Trigonal B2Al3As3Sb2 from first principles

B2Al3As3Sb2 was built from Ga2Al3As3Sb2 (R3m; itself made from AlAs by substitution) by replacing Ga by B.

How was it computed?
VASP relaxed the cell in PBEsol, with PBE PAW potentials (B, Al, As, Sb), a 520 eV cutoff, Gaussian smearing of 0.02 eV. A copy was also relaxed with the machine-learned potential MACE-MPA-0.

Computing times, on virtual CPUs of a shared server
Method | k-points | One run
PBEsol (VASP) | 7×7×2 | 2.5 min on 1 CPU
SCAN (VASP) | 7×7×2 | 7.3 min on 2 CPUs
HSE03 (VASP) | 4×4×1 | 4.1 min on 2 CPUs
MACE-MPA-0 | n/a | under 1 s on 1 CPU
One run is the wall time to compute the 10-atom cell from scratch, at fixed geometry with those k-points, plus any analysis of its bands, orbitals and charges, which differs between methods.

Where are the atoms?
The crystal is trigonal (R3m). Its primitive cell in fractional coordinates:
a, b, c = 3.882, 3.882, 16.338 Å; α, β, γ = 96.82°, 96.82°, 60°
Al 0.3957 0.3957 0.1871
Al 0.7978 0.7978 0.3934
Al 0.1997 0.1997 0.5991
B 0.9994 0.9994 0.9981
B 0.6049 0.6049 0.8147
As 0.3449 0.3449 0.0348
As 0.7475 0.7475 0.2425
As 0.1496 0.1496 0.4488
Sb 0.5579 0.5579 0.6737
Sb 0.9526 0.9526 0.8579

What is known of its stability?
At 0 K, MACE-MPA-0 finds no imaginary vibration in a supercell of 40 atoms. In PBEsol it is unstable against its elements.

What does the calculation predict?
Property | PBEsol | MACE-MPA-0
Formation energy (eV/atom) | 0.077 | 0.022
Volume per atom (Å³) | 21.12 | 21.57
Bulk modulus (GPa) | n/a | 78

It has no band gap in PBEsol.